Relaxed structures: CsNaBr2

Biaxial strain was applied to CsNaBr2 in the (001) plane. Positive strain is tensile. The atoms and the rest of the lattice relaxed, so that the only stress is the imposed one.

CsNaBr2 (P4/nmm), unstable to distortion according to a learned potential, relaxed in HSE06 (VASP):
{"group": "P4/nmm", "origin": 2, "cell": {"a": 5.456, "c": 10.615}, "sites": [["Br", "2a", 0.25, 0.75, 0], ["Br", "2c", 0.25, 0.25, 0.3502], ["Cs", "2c", 0.25, 0.25, 0.6876], ["Na", "2c", 0.25, 0.25, 0.0869]]}

CsNaBr2 (P4/nmm), -1.5% biaxial strain in the (001) plane, relaxed in HSE06 (VASP):
{"group": "P4/nmm", "origin": 2, "cell": {"a": 5.376, "c": 10.682}, "sites": [["Br", "2a", 0.25, 0.75, 0], ["Br", "2c", 0.25, 0.25, 0.3512], ["Cs", "2c", 0.25, 0.25, 0.688], ["Na", "2c", 0.25, 0.25, 0.0894]]}

CsNaBr2 (P4/nmm), -1.5% biaxial strain in the (001) plane, relaxed in PBEsol (GPAW):
{"group": "P4/nmm", "origin": 2, "cell": {"a": 5.29, "c": 10.474}, "sites": [["Br", "2a", 0.25, 0.75, 0], ["Br", "2c", 0.25, 0.25, 0.356], ["Cs", "2c", 0.25, 0.25, 0.6917], ["Na", "2c", 0.25, 0.25, 0.0926]]}

CsNaBr2 (P4/nmm), -1.5% biaxial strain in the (001) plane, relaxed in r2SCAN (VASP):
{"group": "P4/nmm", "origin": 2, "cell": {"a": 5.335, "c": 10.495}, "sites": [["Br", "2a", 0.25, 0.75, 0], ["Br", "2c", 0.25, 0.25, 0.3539], ["Cs", "2c", 0.25, 0.25, 0.6946], ["Na", "2c", 0.25, 0.25, 0.0915]]}

CsNaBr2 (P4/nmm), -0.75% biaxial strain in the (001) plane, relaxed in HSE06 (VASP):
{"group": "P4/nmm", "origin": 2, "cell": {"a": 5.416, "c": 10.646}, "sites": [["Br", "2a", 0.25, 0.75, 0], ["Br", "2c", 0.25, 0.25, 0.3505], ["Cs", "2c", 0.25, 0.25, 0.6878], ["Na", "2c", 0.25, 0.25, 0.0879]]}

CsNaBr2 (P4/nmm), -0.75% biaxial strain in the (001) plane, relaxed in PBEsol (GPAW):
{"group": "P4/nmm", "origin": 2, "cell": {"a": 5.331, "c": 10.443}, "sites": [["Br", "2a", 0.25, 0.75, 0], ["Br", "2c", 0.25, 0.25, 0.3552], ["Cs", "2c", 0.25, 0.25, 0.6913], ["Na", "2c", 0.25, 0.25, 0.091]]}

CsNaBr2 (P4/nmm), -0.75% biaxial strain in the (001) plane, relaxed in r2SCAN (VASP):
{"group": "P4/nmm", "origin": 2, "cell": {"a": 5.376, "c": 10.475}, "sites": [["Br", "2a", 0.25, 0.75, 0], ["Br", "2c", 0.25, 0.25, 0.351], ["Cs", "2c", 0.25, 0.25, 0.6932], ["Na", "2c", 0.25, 0.25, 0.0868]]}

CsNaBr2 (P4/nmm), +0.75% biaxial strain in the (001) plane, relaxed in HSE06 (VASP):
{"group": "P4/nmm", "origin": 2, "cell": {"a": 5.498, "c": 10.587}, "sites": [["Br", "2a", 0.25, 0.75, 0], ["Br", "2c", 0.25, 0.25, 0.3501], ["Cs", "2c", 0.25, 0.25, 0.6873], ["Na", "2c", 0.25, 0.25, 0.0862]]}

CsNaBr2 (P4/nmm), +0.75% biaxial strain in the (001) plane, relaxed in PBEsol (GPAW):
{"group": "P4/nmm", "origin": 2, "cell": {"a": 5.411, "c": 10.382}, "sites": [["Br", "2a", 0.25, 0.75, 0], ["Br", "2c", 0.25, 0.25, 0.354], ["Cs", "2c", 0.25, 0.25, 0.6907], ["Na", "2c", 0.25, 0.25, 0.0881]]}

CsNaBr2 (P4/nmm), +1.5% biaxial strain in the (001) plane, relaxed in HSE06 (VASP):
{"group": "P4/nmm", "origin": 2, "cell": {"a": 5.539, "c": 10.558}, "sites": [["Br", "2a", 0.25, 0.75, 0], ["Br", "2c", 0.25, 0.25, 0.3496], ["Cs", "2c", 0.25, 0.25, 0.6873], ["Na", "2c", 0.25, 0.25, 0.085]]}

CsNaBr2 (P4/nmm), +1.5% biaxial strain in the (001) plane, relaxed in PBEsol (GPAW):
{"group": "P4/nmm", "origin": 2, "cell": {"a": 5.452, "c": 10.352}, "sites": [["Br", "2a", 0.25, 0.75, 0], ["Br", "2c", 0.25, 0.25, 0.3535], ["Cs", "2c", 0.25, 0.25, 0.6905], ["Na", "2c", 0.25, 0.25, 0.0868]]}

CsNaBr2 (P4/nmm), +1.5% biaxial strain in the (001) plane, relaxed in r2SCAN (VASP):
{"group": "P4/nmm", "origin": 2, "cell": {"a": 5.498, "c": 10.388}, "sites": [["Br", "2a", 0.25, 0.75, 0], ["Br", "2c", 0.25, 0.25, 0.3496], ["Cs", "2c", 0.25, 0.25, 0.6925], ["Na", "2c", 0.25, 0.25, 0.0833]]}

CsNaBr2 (P4/nmm), +1.5% biaxial strain in the (001) plane, other dimensions held, relaxed in HSE06 (VASP):
{"group": "P4/nmm", "origin": 2, "cell": {"a": 5.539, "c": 10.619}, "sites": [["Br", "2a", 0.25, 0.75, 0], ["Br", "2c", 0.25, 0.25, 0.349], ["Cs", "2c", 0.25, 0.25, 0.6864], ["Na", "2c", 0.25, 0.25, 0.0851]]}

CsNaBr2 (P4/nmm), +1.5% biaxial strain in the (001) plane, other dimensions held, relaxed in PBEsol (GPAW):
{"group": "P4/nmm", "origin": 2, "cell": {"a": 5.452, "c": 10.412}, "sites": [["Br", "2a", 0.25, 0.75, 0], ["Br", "2c", 0.25, 0.25, 0.353], ["Cs", "2c", 0.25, 0.25, 0.6896], ["Na", "2c", 0.25, 0.25, 0.087]]}

CsNaBr2 (P4/nmm), +1.5% biaxial strain in the (001) plane, other dimensions held, relaxed in r2SCAN (VASP):
{"group": "P4/nmm", "origin": 2, "cell": {"a": 5.498, "c": 10.445}, "sites": [["Br", "2a", 0.25, 0.75, 0], ["Br", "2c", 0.25, 0.25, 0.3489], ["Cs", "2c", 0.25, 0.25, 0.6916], ["Na", "2c", 0.25, 0.25, 0.0832]]}
